Relaxed structures: NiSePS2

Sheets with different numbers of (001) layers were taken from layered NiSePS2, stacked as in the bulk. Indices refer to the conventional cell of the ordered crystal (C2). Each sheet stands free in vacuum, and its atoms and in-plane lattice relaxed.

A sheet of NiSePS2 (C2), 1 layer, spin-polarized, relaxed in PBE+D3(BJ) (VASP):
10
Lattice="5.8874 -0.0004 0 -2.9094 5.0791 0 0 0 16.2199" pbc="T T F"
Se 0.898 5.066 6.463
S 1.049 1.755 6.611
S -1.889 3.306 6.617
P -2.847 5.075 7.022
Ni 2.948 1.689 8.11
Ni -0.017 3.363 8.11
P 0.028 0.056 9.198
S 2.044 0.017 9.608
S -1.013 1.777 9.603
Se 1.914 3.291 9.757

A sheet of NiSePS2 (C2), 2 layers, spin-polarized, relaxed in PBE+D3(BJ) (VASP):
20
Lattice="5.8847 -0.0016 0 -2.9092 5.0786 0 0 0 22.443" pbc="T T F"
Se 0.9 5.063 6.443
S 1.054 1.748 6.586
S -1.886 3.301 6.598
P -2.842 5.072 7.002
Ni 2.949 1.681 8.09
Ni -0.016 3.36 8.08
P 0.035 0.049 9.179
S 2.051 0.003 9.579
S -1.006 1.771 9.579
Se 1.903 3.281 9.706
Se 2.85 1.628 12.737
S 0.097 3.414 12.864
S -2.834 4.961 12.864
P -0.883 1.651 13.264
Ni 1.999 3.34 14.353
Ni -0.962 5.012 14.363
P -0.915 1.708 15.441
S -1.958 3.428 15.846
S 1.099 1.671 15.857
Se 0.97 4.94 16
